Relaxed structures: Cr3PtN

In Cr3PtN, one N atom in 8 was replaced by B or S. All runs used one cell of 40 atoms, in which the atoms and the lattice relaxed.

B substituting for N in Cr3PtN (Pm-3m), 1 in 8, spin-polarized, relaxed in PBEsol (doubtful):
{"group": "Pm-3m", "cell": {"a": 7.596}, "sites": [["B", "1a", 0, 0, 0], ["Cr", "6e", 0, 0, 0.2555], ["Cr", "6f", 0.2496, 0.5, 0.5], ["Cr", "12h", 0, 0.2503, 0.5], ["N", "1b", 0.5, 0.5, 0.5], ["N", "3c", 0, 0.5, 0.5], ["N", "3d", 0, 0, 0.5], ["Pt", "8g", 0.2492, 0.2492, 0.2492]]}

B substituting for N in Cr3PtN (Pm-3m), 1 in 8, spin-polarized, relaxed in r2SCAN (doubtful):
{"group": "Pm-3m", "cell": {"a": 7.827}, "sites": [["B", "1a", 0, 0, 0], ["Cr", "6e", 0, 0, 0.2525], ["Cr", "6f", 0.2501, 0.5, 0.5], ["Cr", "12h", 0, 0.2499, 0.5], ["N", "1b", 0.5, 0.5, 0.5], ["N", "3c", 0, 0.5, 0.5], ["N", "3d", 0, 0, 0.5], ["Pt", "8g", 0.25, 0.25, 0.25]]}

B substituting for N in Cr3PtN (Pm-3m), 1 in 8, spin-polarized, relaxed in HSE06 (doubtful):
{"group": "Pm-3m", "cell": {"a": 8.209}, "sites": [["B", "1a", 0, 0, 0], ["Cr", "6e", 0, 0, 0.2553], ["Cr", "6f", 0.2508, 0.5, 0.5], ["Cr", "12h", 0, 0.2509, 0.5], ["N", "1b", 0.5, 0.5, 0.5], ["N", "3c", 0, 0.5, 0.5], ["N", "3d", 0, 0, 0.5], ["Pt", "8g", 0.2506, 0.2506, 0.2506]]}

S substituting for N in Cr3PtN (Pm-3m), 1 in 8, spin-polarized, relaxed in PBEsol (doubtful):
{"group": "R3m", "cell": {"a": 10.871, "c": 13.147}, "sites": [["Cr", "9b", 0.0763, 0.1527, 0.1739], ["Cr", "9b", 0.0808, 0.1616, 0.6578], ["Cr", "9b", 0.1653, 0.0826, 0.8301], ["Cr", "9b", 0.2162, 0.1081, 0.3254], ["Cr", "18c", 0.0793, 0.411, 0.1634], ["Cr", "18c", 0.0895, 0.4151, 0.6671], ["N", "3a", 0, 0, 0.7463], ["N", "9b", 0.0019, 0.501, 0.2442], ["N", "9b", 0.0242, 0.5121, 0.7571], ["Pt", "3a", 0, 0, 0.493], ["Pt", "3a", 0, 0, 0.9981], ["Pt", "9b", 0.0071, 0.5036, 0.4938], ["Pt", "9b", 0.1669, 0.3338, 0.3315], ["S", "3a", 0, 0, 0.3084]]}

S substituting for N in Cr3PtN (Pm-3m), 1 in 8, spin-polarized, relaxed in r2SCAN (doubtful):
{"group": "R3m", "cell": {"a": 11.367, "c": 13.762}, "sites": [["Cr", "9b", 0.0826, 0.1652, 0.663], ["Cr", "9b", 0.0836, 0.1672, 0.1681], ["Cr", "9b", 0.1658, 0.0829, 0.8305], ["Cr", "9b", 0.202, 0.101, 0.3339], ["Cr", "18c", 0.0004, 0.2487, 0.497], ["Cr", "18c", 0.0841, 0.4153, 0.6651], ["N", "3a", 0, 0, 0.7461], ["N", "9b", 0, 0.5, 0.2465], ["N", "9b", 0.0165, 0.5082, 0.7555], ["Pt", "3a", 0, 0, 0.0025], ["Pt", "3a", 0, 0, 0.494], ["Pt", "9b", 0.0002, 0.5001, 0.998], ["Pt", "9b", 0.0013, 0.5007, 0.4967], ["S", "3a", 0, 0, 0.2787]]}
